Relaxed structures: Sr2HfGeO6

In Sr2HfGeO6, every Ge atom was replaced by Si or Sn. Each began in the structure of Sr2HfGeO6, and the atoms and the lattice relaxed within its symmetry.

Sr2HfGeO6 (Fm-3m), relaxed in r2SCAN+D3(BJ)-ATM:
{"group": "Fm-3m", "cell": {"a": 7.883}, "sites": [["Ge", "4b", 0, 0, 0.5], ["Hf", "4a", 0, 0, 0], ["O", "24e", 0, 0, 0.2603], ["Sr", "8c", 0.25, 0.25, 0.25]]}

Sr2HfSiO6 (Fm-3m), relaxed in PBEsol:
{"group": "Fm-3m", "cell": {"a": 7.721}, "sites": [["Hf", "4a", 0, 0, 0], ["O", "24e", 0, 0, 0.2664], ["Si", "4b", 0, 0, 0.5], ["Sr", "8c", 0.25, 0.25, 0.25]]}

Sr2HfSiO6 (Fm-3m), relaxed in r2SCAN+D3(BJ)-ATM:
{"group": "Fm-3m", "cell": {"a": 7.724}, "sites": [["Hf", "4a", 0, 0, 0], ["O", "24e", 0, 0, 0.2667], ["Si", "4b", 0, 0, 0.5], ["Sr", "8c", 0.25, 0.25, 0.25]]}

Sr2HfSnO6 (Fm-3m), unstable to distortion according to a learned potential, relaxed in r2SCAN+D3(BJ)-ATM:
{"group": "Fm-3m", "cell": {"a": 8.159}, "sites": [["Hf", "4a", 0, 0, 0], ["O", "24e", 0, 0, 0.251], ["Sn", "4b", 0, 0, 0.5], ["Sr", "8c", 0.25, 0.25, 0.25]]}

Sr2HfSnO6 (Fm-3m), held on the lattice of Sr2HfGeO6, relaxed in r2SCAN:
{"group": "Fm-3m", "cell": {"a": 7.898}, "sites": [["Hf", "4a", 0, 0, 0], ["O", "24e", 0, 0, 0.2514], ["Sn", "4b", 0, 0, 0.5], ["Sr", "8c", 0.25, 0.25, 0.25]]}

Sr2HfSnO6 (Fm-3m), held on the lattice of Sr2HfGeO6, relaxed in PBEsol:
{"group": "Fm-3m", "cell": {"a": 7.885}, "sites": [["Hf", "4a", 0, 0, 0], ["O", "24e", 0, 0, 0.251], ["Sn", "4b", 0, 0, 0.5], ["Sr", "8c", 0.25, 0.25, 0.25]]}

Sr2HfSnO6 (Fm-3m), held on the lattice of Sr2HfGeO6, relaxed in r2SCAN+D3(BJ)-ATM:
{"group": "Fm-3m", "cell": {"a": 7.883}, "sites": [["Hf", "4a", 0, 0, 0], ["O", "24e", 0, 0, 0.2514], ["Sn", "4b", 0, 0, 0.5], ["Sr", "8c", 0.25, 0.25, 0.25]]}
